Relaxed structures: Ga3As2Sb

In Ga3As2Sb, one As atom in 8 (site 1 of 2) was replaced by Si, Ge or Se. All runs used one cell of 24 atoms, in which the atoms and the lattice relaxed.

Ga3As2Sb (P3m1), relaxed in PBEsol (GPAW):
{"group": "P3m1", "cell": {"a": 4.13, "c": 10.107}, "sites": [["As", "1b", "1/3", "2/3", 0.0894], ["As", "1c", "2/3", "1/3", 0.4101], ["Ga", "1a", 0, 0, 0.0126], ["Ga", "1b", "1/3", "2/3", 0.3337], ["Ga", "1c", "2/3", "1/3", 0.6532], ["Sb", "1a", 0, 0, 0.751]]}

Si substituting for As (site 1 of 2) in Ga3As2Sb (P3m1), 1 in 8, relaxed in PBEsol (GPAW):
{"group": "P3m1", "cell": {"a": 8.208, "c": 10.151}, "sites": [["As", "1b", "1/3", "2/3", 0.0922], ["As", "3d", 0.3351, 0.1676, 0.0912], ["As", "3d", 0.5013, 0.0026, 0.4077], ["Ga", "1a", 0, 0, 0.6438], ["Ga", "1b", "1/3", "2/3", 0.3362], ["Ga", "1c", "2/3", "1/3", 0.0112], ["Ga", "3d", 0.0019, 0.5009, 0.6484], ["Ga", "3d", 0.1665, 0.333, 0.0148], ["Ga", "3d", 0.3234, 0.1617, 0.3361], ["Sb", "1c", "2/3", "1/3", 0.7504], ["Sb", "3d", 0.1658, 0.3315, 0.7541], ["Si", "1a", 0, 0, 0.4095]]}

Ge substituting for As (site 1 of 2) in Ga3As2Sb (P3m1), 1 in 8, relaxed in PBEsol (GPAW):
{"group": "P3m1", "cell": {"a": 8.22, "c": 10.16}, "sites": [["As", "1b", "1/3", "2/3", 0.0926], ["As", "3d", 0.3356, 0.1678, 0.0905], ["As", "3d", 0.501, 0.002, 0.4082], ["Ga", "1a", 0, 0, 0.6463], ["Ga", "1b", "1/3", "2/3", 0.3361], ["Ga", "1c", "2/3", "1/3", 0.0101], ["Ga", "3d", 0.0018, 0.5009, 0.6488], ["Ga", "3d", 0.1667, 0.3334, 0.015], ["Ga", "3d", 0.3264, 0.1632, 0.3351], ["Ge", "1a", 0, 0, 0.4095], ["Sb", "1c", "2/3", "1/3", 0.7496], ["Sb", "3d", 0.1662, 0.3324, 0.7545]]}

Se substituting for As (site 1 of 2) in Ga3As2Sb (P3m1), 1 in 8, relaxed in PBEsol (GPAW):
{"group": "P3m1", "cell": {"a": 8.326, "c": 10.104}, "sites": [["As", "1b", "1/3", "2/3", 0.086], ["As", "3d", 0.0028, 0.5014, 0.4113], ["As", "3d", 0.3322, 0.1661, 0.0875], ["Ga", "1a", 0, 0, 0.6602], ["Ga", "1b", "1/3", "2/3", 0.3301], ["Ga", "1c", "2/3", "1/3", 0.0157], ["Ga", "3d", 0.1668, 0.3336, 0.0135], ["Ga", "3d", 0.3463, 0.1732, 0.3309], ["Ga", "3d", 0.5009, 0.0018, 0.6552], ["Sb", "1c", "2/3", "1/3", 0.7529], ["Sb", "3d", 0.1676, 0.3352, 0.7503], ["Se", "1a", 0, 0, 0.4089]]}
